Relaxed structures: La3Sn

In La3Sn, one Sn atom in 8 was replaced by Al, Cd or Bi. All runs used one cell of 32 atoms, in which the atoms and the lattice relaxed.

Al substituting for Sn in La3Sn (Pm-3m), 1 in 8, relaxed in PBE (Quantum ESPRESSO):
{"group": "Pm-3m", "cell": {"a": 10.082}, "sites": [["Al", "1a", 0, 0, 0], ["La", "12i", 0, 0.249, 0.249], ["La", "12j", 0.2498, 0.2498, 0.5], ["Sn", "1b", 0.5, 0.5, 0.5], ["Sn", "3c", 0, 0.5, 0.5], ["Sn", "3d", 0, 0, 0.5]]}

Cd substituting for Sn in La3Sn (Pm-3m), 1 in 8, relaxed in PBE (Quantum ESPRESSO):
{"group": "Pm-3m", "cell": {"a": 10.101}, "sites": [["Cd", "1a", 0, 0, 0], ["La", "12i", 0, 0.2527, 0.2527], ["La", "12j", 0.2501, 0.2501, 0.5], ["Sn", "1b", 0.5, 0.5, 0.5], ["Sn", "3c", 0, 0.5, 0.5], ["Sn", "3d", 0, 0, 0.5]]}

Bi substituting for Sn in La3Sn (Pm-3m), 1 in 8, relaxed in PBE (Quantum ESPRESSO):
{"group": "Pm-3m", "cell": {"a": 10.105}, "sites": [["Bi", "1a", 0, 0, 0], ["La", "12i", 0, 0.2519, 0.2519], ["La", "12j", 0.2497, 0.2497, 0.5], ["Sn", "1b", 0.5, 0.5, 0.5], ["Sn", "3c", 0, 0.5, 0.5], ["Sn", "3d", 0, 0, 0.5]]}
